Relaxed structures: Y6In5Ga

One point defect at a time was put into Y6In5Ga: Y vacancy (next to 2 Ga, 6 In and 6 Y); Y vacancy (next to 1 Ga, 7 In and 6 Y); Y-on-In antisite (site 2 of 3). The perfect cell has 36 atoms. Its lattice was held, and the atoms relaxed.

Y6In5Ga (C2/m), relaxed in r2SCAN:
{"group": "C2/m", "cell": {"a": 5.275, "b": 15.822, "c": 7.436, "beta": 90.0}, "sites": [["Ga", "2d", 0, 0.5, 0.5], ["In", "2b", 0, 0.5, 0], ["In", "4g", 0, 0.1685, 0], ["In", "4h", 0, 0.1699, 0.5], ["Y", "4i", 0.0001, 0, 0.2581], ["Y", "8j", 0.0001, 0.3376, 0.2532]]}

Y6In5Ga (started in C2/m), relaxed in PBEsol:
{"group": "Cmmm", "cell": {"a": 5.205, "b": 15.612, "c": 7.351}, "sites": [["Ga", "2c", 0, 0.5, 0.5], ["In", "2b", 0, 0.5, 0], ["In", "4i", 0, 0.1685, 0], ["In", "4j", 0, 0.1698, 0.5], ["Y", "4k", 0, 0, 0.2579], ["Y", "8n", 0, 0.3375, 0.2532]]}

A neutral Y vacancy (next to 2 Ga, 6 In and 6 Y) in Y6In5Ga (C2/m), 36-atom cell, relaxed in r2SCAN:
35
Lattice="-5.2753 0 7.4355 2.6376 -7.9109 7.4355 2.6376 7.9109 7.4355" pbc="T T T"
Y 0 0 5.275
In -0.068 -2.645 7.4
In -2.697 0 7.414
In 2.606 0 7.382
In -0.068 2.645 7.4
In 2.655 -5.39 7.51
In 2.655 5.39 7.51
Y 0.025 -5.338 9.341
Y 2.615 -2.597 9.277
Y -0.017 0 9.306
Y 2.615 2.597 9.277
Y 0.025 5.338 9.341
Y -2.684 -2.441 9.386
Y -2.684 2.441 9.386
In 2.614 -5.209 11.13
Ga 2.638 0 11.109
In 2.614 5.209 11.13
In 0.014 -2.663 11.186
In 0.014 2.663 11.186
Ga -2.542 0 11.278
Y -0.036 -5.371 12.97
Y -2.656 -2.615 13.009
Y 2.667 -2.527 13.03
Y 0.086 0 13.026
Y 2.667 2.527 13.03
Y -2.656 2.615 13.009
Y -0.036 5.371 12.97
In 0.018 -2.747 14.898
In 0.018 2.747 14.898
In 2.849 0 15.01
Y 0.027 0 16.727
In -0.031 -2.693 18.533
Ga 2.626 0 18.529
In -0.031 2.693 18.533
Y -0.016 0 20.358

A neutral Y vacancy (next to 2 Ga, 6 In and 6 Y) in Y6In5Ga (C2/m), 36-atom cell, relaxed in PBEsol:
35
Lattice="-5.2047 0 7.3506 2.6024 -7.8059 7.3506 2.6024 7.8059 7.3506" pbc="T T T"
Ga -2.535 0 3.595
Y -0.021 0 5.374
In -0.059 -2.623 7.336
In 2.581 0 7.341
In -0.059 2.623 7.336
In 2.619 -5.376 7.431
In -2.768 0 7.388
In 2.619 5.376 7.431
Y 0.013 -5.265 9.22
Y 2.585 -2.599 9.18
Y -0.045 0 9.221
Y 2.585 2.599 9.18
Y 0.013 5.265 9.22
Y -2.626 -2.45 9.27
Y -2.626 2.45 9.27
In 2.583 -5.246 10.978
In -2.618 -5.146 10.97
Ga 2.602 0 10.96
In -2.618 5.146 10.97
In 2.583 5.246 10.978
In 0.008 -2.641 11.062
Ga -2.601 0 11.119
In 0.008 2.641 11.062
Y -0.027 -5.312 12.824
Y -0.027 5.312 12.824
Y -2.627 -2.587 12.871
Y 2.636 -2.52 12.857
Y 0.076 0 12.863
Y 2.636 2.52 12.857
Y -2.627 2.587 12.871
In 0.021 -2.7 14.706
In 0.021 2.7 14.706
In 2.858 0 14.819
Y 0.054 0 16.517
Y -0.01 0 20.054

A neutral Y vacancy (next to 1 Ga, 7 In and 6 Y) in Y6In5Ga (C2/m), 36-atom cell, relaxed in r2SCAN:
35
Lattice="-5.2753 0 7.4355 2.6376 -7.9109 7.4355 2.6376 7.9109 7.4355" pbc="T T T"
Y 0.022 0.013 1.937
In 0.261 -2.68 3.545
In 0.019 2.664 3.779
Y -0.021 -0.075 5.528
In 2.626 -5.268 7.432
In -0.023 2.623 7.402
In -2.65 -0.237 7.53
In 2.607 0.01 7.454
In -0.231 -2.675 7.571
Y 0.032 -5.362 9.334
Y -2.65 2.498 9.305
Y 2.608 2.545 9.312
Y 0.104 5.339 9.257
Y 2.543 -2.575 9.352
Y -0.054 -0.023 9.379
In -2.645 -5.014 11.037
In -0.231 -2.696 11.089
In -0.016 2.668 11.131
In -2.623 5.227 11.075
Ga -2.659 -0.102 11.16
Ga 2.635 0.015 11.177
Y 0.066 5.34 12.842
Y -0.046 -5.369 12.974
Y 2.645 -2.574 12.99
Y -0.022 -0.003 12.957
Y -2.597 2.631 13.04
Y 2.637 2.654 12.972
Y -2.684 -2.566 13.083
In 2.654 0.033 14.829
In -0.01 -2.678 14.917
In 0.024 2.877 14.965
In -2.352 5.272 14.975
Y 0.004 0.078 16.777
Ga 2.638 -0.009 18.558
Y 0.027 -0.011 20.382

A neutral Y vacancy (next to 1 Ga, 7 In and 6 Y) in Y6In5Ga (C2/m), 36-atom cell, relaxed in PBEsol:
35
Lattice="-5.2047 0 7.3506 2.6024 -7.8059 7.3506 2.6024 7.8059 7.3506" pbc="T T T"
Y 0.002 0.015 1.901
In 0.299 -2.63 3.483
In 0.011 2.623 3.734
Y -0.017 -0.074 5.466
In -0.02 2.59 7.317
In 2.591 -5.199 7.359
In 2.581 0.01 7.376
In -0.251 -2.632 7.507
In -2.609 -0.263 7.469
Y 0.108 5.268 9.148
Y 0.027 -5.287 9.228
Y -2.614 2.455 9.203
Y 2.576 2.523 9.202
Y 2.503 -2.541 9.264
Y -0.027 -0.009 9.271
In -2.608 -4.931 10.905
In -0.278 -2.649 10.946
Ga -2.622 -0.163 10.994
In -0.012 2.636 11.003
In -2.583 5.156 10.953
Ga 2.601 0.025 11.057
Y 0.083 5.272 12.677
Y -0.045 -5.299 12.833
Y 2.602 -2.54 12.838
Y -0.027 0 12.813
Y 2.602 2.63 12.823
Y -2.564 2.576 12.876
Y -2.664 -2.544 12.973
In 2.614 0.036 14.651
In -0.014 -2.642 14.755
In 0.019 2.851 14.794
In -2.31 5.2 14.791
Y 0.006 0.078 16.588
Ga 2.607 -0.002 18.349
Y 0.034 0 20.145

A neutral Y-on-In antisite (site 2 of 3) in Y6In5Ga (C2/m), 36-atom cell, relaxed in r2SCAN:
36
Lattice="-5.2753 0 7.4355 2.6376 -7.9109 7.4355 2.6376 7.9109 7.4355" pbc="T T T"
Y -0.072 -0.014 1.861
In 0 -2.634 3.718
Ga -2.592 0.022 3.699
Y 0.072 -0.014 5.575
In -0.142 -2.798 7.404
In -2.638 0.132 7.436
In -0.14 2.657 7.414
Y 0.095 -5.356 9.275
Y 2.607 -2.571 9.273
Y 0.042 0.004 9.302
Y 0.013 5.326 9.284
Y -2.613 -2.403 9.37
Y -2.575 2.561 9.442
Y 2.445 2.562 9.394
In 0.024 -2.714 11.117
In 2.638 -5.238 11.153
Ga 2.638 -0.067 11.153
Ga -2.683 0.022 11.172
In -2.662 5.197 11.189
In -0.005 2.725 11.447
Y -0.047 -0.099 12.828
Y -0.063 -5.35 12.865
Y 2.83 2.562 12.913
Y -0.025 5.508 12.936
Y -2.651 -2.585 13.022
Y 2.668 -2.572 13.033
Y -2.733 2.555 13.032
In 2.42 0.093 14.818
In -2.498 -5.253 14.893
In 0 -2.75 14.871
In -2.42 0.093 14.924
Y 0 2.653 14.871
In -2.495 5.113 14.903
Y 0.047 -0.099 16.914
In 0.005 2.725 18.295
Y -0.042 0.004 20.44

A neutral Y-on-In antisite (site 2 of 3) in Y6In5Ga (C2/m), 36-atom cell, relaxed in PBEsol:
36
Lattice="-5.2047 0 7.3506 2.6024 -7.8059 7.3506 2.6024 7.8059 7.3506" pbc="T T T"
Y -0.062 -0.011 1.843
In 0 -2.603 3.675
Ga -2.561 0.017 3.669
Y 0.062 -0.011 5.507
In -0.123 -2.75 7.323
In -0.116 2.626 7.333
In -2.602 0.111 7.351
Y 0.085 -5.287 9.182
Y 2.575 -2.54 9.174
Y 0.034 0.007 9.206
Y 0.012 5.259 9.186
Y -2.581 -2.397 9.255
Y -2.551 2.535 9.312
Y 2.441 2.527 9.279
In 2.602 -5.169 11.026
In 0.023 -2.671 10.997
Ga 2.602 -0.061 11.026
Ga -2.644 0.017 11.033
In -2.625 5.134 11.055
In -0.006 2.685 11.276
Y -0.051 -5.271 12.74
Y -0.041 -0.084 12.696
Y 2.764 2.527 12.773
Y -0.021 5.409 12.797
Y -2.614 -2.546 12.865
Y 2.629 -2.54 12.878
Y -2.687 2.518 12.87
In -2.486 -5.18 14.719
In 0 -2.694 14.701
In -2.412 0.079 14.748
In 2.412 0.079 14.654
Y 0 2.619 14.701
In -2.479 5.055 14.728
Y 0.041 -0.084 16.707
In 0.006 2.685 18.126
Y -0.034 0.007 20.197
